Relaxed structures: Sr2Pd2Zn3

Films of Sr2Pd2Zn3 were cut with (010) or (110) faces. Each has the bulk's composition, and bare surfaces. Indices refer to the conventional cell of the ordered crystal (C2/m). The in-plane lattice was held at the bulk's, and all atoms relaxed.

Sr2Pd2Zn3 (C2/m), relaxed in PBEsol:
{"group": "C2/m", "cell": {"a": 10.839, "b": 4.112, "c": 7.449, "beta": 116.81}, "sites": [["Pd", "4i", 0.1302, 0.5, 0.2008], ["Sr", "4i", 0.1352, 0.5, 0.7625], ["Zn", "2a", 0, 0, 0], ["Zn", "4i", 0.1584, 0, 0.4336]]}

Sr2Pd2Zn3 (C2/m), relaxed in r2SCAN+D3(BJ)-ATM:
{"group": "C2/m", "cell": {"a": 10.915, "b": 4.112, "c": 7.5, "beta": 116.79}, "sites": [["Pd", "4i", 0.1305, 0.5, 0.2012], ["Sr", "4i", 0.1341, 0.5, 0.7615], ["Zn", "2a", 0, 0, 0], ["Zn", "4i", 0.159, 0, 0.4337]]}

The (010) surface of Sr2Pd2Zn3 (C2/m), 10.3 Å film, relaxed in r2SCAN:
35
Lattice="10.1398 0.0039 0 -1.9283 7.3025 0 0 0 21.2236" pbc="T T F"
Sr 0.738 2.521 6.314
Sr 7.474 4.786 6.314
Zn 6.357 1.689 6.61
Zn 4.106 3.653 6.566
Zn 1.854 5.617 6.61
Pd 8.656 0.576 6.691
Pd -0.445 6.731 6.691
Sr 3.454 0.928 8.547
Pd 5.61 3.21 8.529
Pd 2.601 4.096 8.529
Sr 4.757 6.379 8.547
Zn 0 0 8.634
Zn 8.074 2.18 8.577
Zn 0.137 5.127 8.577
Pd 8.615 0.613 10.612
Zn 6.204 1.671 10.612
Sr 0.669 2.682 10.612
Zn 4.106 3.653 10.612
Sr 7.543 4.624 10.612
Zn 2.007 5.636 10.612
Pd -0.403 6.694 10.612
Zn 0 0 12.59
Zn 8.074 2.18 12.647
Zn 0.137 5.127 12.647
Sr 3.454 0.928 12.676
Pd 5.61 3.21 12.694
Pd 2.601 4.096 12.694
Sr 4.757 6.379 12.676
Pd 8.656 0.576 14.533
Pd -0.445 6.731 14.533
Zn 6.357 1.689 14.614
Zn 1.854 5.617 14.614
Zn 4.106 3.653 14.658
Sr 0.738 2.521 14.91
Sr 7.474 4.786 14.91

The (010) surface of Sr2Pd2Zn3 (C2/m), 10.3 Å film, relaxed in PBEsol:
35
Lattice="10.0072 0.0002 0 -1.9057 7.2006 0 0 0 21.2236" pbc="T T F"
Sr 0.731 2.506 6.342
Sr 7.37 4.694 6.342
Zn 6.238 1.618 6.613
Zn 4.051 3.6 6.558
Zn 1.864 5.583 6.613
Pd 8.55 0.542 6.671
Pd -0.448 6.659 6.671
Pd 5.534 3.161 8.534
Pd 2.568 4.04 8.534
Zn 0 0 8.627
Sr 3.393 0.913 8.564
Zn 7.991 2.148 8.569
Zn 0.11 5.053 8.569
Sr 4.708 6.287 8.564
Pd 8.513 0.59 10.612
Zn 6.118 1.634 10.612
Sr 0.661 2.656 10.612
Zn 4.051 3.6 10.612
Sr 7.44 4.545 10.612
Zn 1.984 5.567 10.612
Pd -0.411 6.611 10.612
Zn 0 0 12.597
Sr 3.393 0.913 12.659
Zn 7.991 2.148 12.655
Pd 5.534 3.161 12.69
Pd 2.568 4.04 12.69
Zn 0.11 5.053 12.655
Sr 4.708 6.287 12.659
Pd 8.55 0.542 14.552
Zn 6.238 1.618 14.611
Zn 1.864 5.583 14.611
Pd -0.448 6.659 14.552
Zn 4.051 3.6 14.666
Sr 0.731 2.506 14.882
Sr 7.37 4.694 14.882

The (010) surface of Sr2Pd2Zn3 (C2/m), 10.3 Å film, relaxed in r2SCAN+D3(BJ)-ATM:
35
Lattice="10.0785 -0.0003 0 -1.9197 7.2504 0 0 0 21.2236" pbc="T T F"
Sr 0.74 2.513 6.31
Sr 7.418 4.738 6.31
Zn 6.287 1.658 6.608
Zn 4.079 3.625 6.562
Zn 1.872 5.593 6.608
Pd 8.596 0.568 6.681
Pd -0.438 6.682 6.681
Pd 5.574 3.187 8.534
Pd 2.585 4.063 8.534
Zn 0 0 8.625
Sr 3.429 0.915 8.558
Zn 8.036 2.172 8.571
Zn 0.123 5.078 8.571
Sr 4.729 6.335 8.558
Pd 8.569 0.603 10.612
Zn 6.16 1.646 10.612
Sr 0.664 2.667 10.612
Zn 4.079 3.625 10.612
Sr 7.495 4.584 10.612
Zn 1.999 5.604 10.612
Pd -0.41 6.647 10.612
Zn 0 0 12.599
Sr 3.429 0.915 12.665
Zn 8.036 2.172 12.653
Pd 5.574 3.187 12.69
Pd 2.585 4.063 12.69
Zn 0.123 5.078 12.653
Sr 4.729 6.335 12.665
Pd 8.596 0.568 14.542
Pd -0.438 6.682 14.542
Zn 6.287 1.658 14.616
Zn 1.872 5.593 14.616
Zn 4.079 3.625 14.662
Sr 0.74 2.513 14.913
Sr 7.418 4.738 14.913

The (110) surface of Sr2Pd2Zn3 (C2/m), 11.4 Å film, relaxed in r2SCAN:
21
Lattice="5.8693 0.0064 0 -2.6803 6.8402 0 0 0 23.3672" pbc="T T F"
Sr 1.286 2.28 6.455
Pd 3.07 5.707 6.706
Zn 4.166 3.491 7.391
Zn 4.479 0.72 7.866
Zn 1.936 4.619 8.608
Sr -1.126 6.164 9.117
Pd 2.904 2.233 9.241
Sr -0.096 2.722 10.34
Pd 1.653 6.563 10.303
Zn 2.712 4.219 11.073
Zn 2.918 1.378 11.684
Zn 0.443 5.377 12.294
Sr 0.062 0.027 13.027
Pd 1.502 3.033 13.064
Pd 2.931 0.522 14.126
Sr 4.281 3.431 14.25
Zn 1.219 4.976 14.759
Zn 1.356 2.036 15.501
Zn -1.011 6.104 15.976
Pd 0.084 3.889 16.661
Sr 4.549 0.476 16.912

The (110) surface of Sr2Pd2Zn3 (C2/m), 11.4 Å film, relaxed in PBEsol:
21
Lattice="5.7964 -0.0005 0 -2.655 6.7542 0 0 0 23.3672" pbc="T T F"
Sr 1.362 2.09 6.513
Pd 3.156 5.669 6.744
Zn 4.213 3.447 7.421
Zn 4.447 0.68 7.885
Zn 1.902 4.554 8.572
Pd 2.892 2.198 9.245
Sr -1.125 6.071 9.209
Sr -0.071 2.678 10.339
Pd 1.641 6.476 10.308
Zn 2.684 4.158 11.069
Zn 2.88 1.356 11.684
Zn 0.421 5.309 12.298
Sr 0.035 0.035 13.028
Pd 1.463 2.991 13.059
Pd 2.868 0.515 14.122
Sr 4.229 3.396 14.159
Zn 1.203 4.913 14.795
Zn 1.312 2.033 15.482
Zn -1.109 6.02 15.947
Pd -0.052 3.798 16.623
Sr 4.397 0.623 16.854

The (110) surface of Sr2Pd2Zn3 (C2/m), 11.4 Å film, relaxed in r2SCAN+D3(BJ)-ATM:
21
Lattice="5.8317 0.0013 0 -2.6691 6.7996 0 0 0 23.3672" pbc="T T F"
Sr 1.311 2.218 6.459
Pd 3.081 5.67 6.71
Zn 4.179 3.461 7.402
Zn 4.457 0.701 7.869
Zn 1.911 4.585 8.597
Sr -1.126 6.118 9.147
Pd 2.893 2.216 9.245
Sr -0.088 2.703 10.342
Pd 1.644 6.519 10.306
Zn 2.708 4.192 11.075
Zn 2.898 1.367 11.684
Zn 0.418 5.34 12.292
Sr 0.051 0.028 13.025
Pd 1.483 3.014 13.061
Pd 2.902 0.517 14.122
Sr 4.252 3.415 14.221
Zn 1.215 4.948 14.77
Zn 1.338 2.032 15.498
Zn -1.053 6.071 15.965
Pd 0.045 3.863 16.657
Sr 4.485 0.515 16.908
